Relaxed structures: MgZn2O3

Hydrostatic pressure was applied to MgZn2O3. The atoms and the lattice relaxed at each pressure.

MgZn2O3 (P-3m1), at 3 GPa, relaxed in PBE (VASP):
{"group": "P-3m1", "cell": {"a": 3.031, "c": 7.402}, "sites": [["Mg", "1b", 0, 0, 0.5], ["O", "1a", 0, 0, 0], ["O", "2d", "1/3", "2/3", 0.3404], ["Zn", "2d", "1/3", "2/3", 0.8309]]}

MgZn2O3 (P-3m1), at 6 GPa, relaxed in PBE (VASP):
{"group": "P-3m1", "cell": {"a": 3.015, "c": 7.361}, "sites": [["Mg", "1b", 0, 0, 0.5], ["O", "1a", 0, 0, 0], ["O", "2d", "1/3", "2/3", 0.3405], ["Zn", "2d", "1/3", "2/3", 0.8308]]}

MgZn2O3 (P-3m1), at 9 GPa, relaxed in PBE (VASP):
{"group": "P-3m1", "cell": {"a": 2.999, "c": 7.323}, "sites": [["Mg", "1b", 0, 0, 0.5], ["O", "1a", 0, 0, 0], ["O", "2d", "1/3", "2/3", 0.3407], ["Zn", "2d", "1/3", "2/3", 0.8307]]}

MgZn2O3 (P-3m1), at 12 GPa, relaxed in PBE (VASP):
{"group": "P-3m1", "cell": {"a": 2.984, "c": 7.288}, "sites": [["Mg", "1b", 0, 0, 0.5], ["O", "1a", 0, 0, 0], ["O", "2d", "1/3", "2/3", 0.3409], ["Zn", "2d", "1/3", "2/3", 0.8306]]}
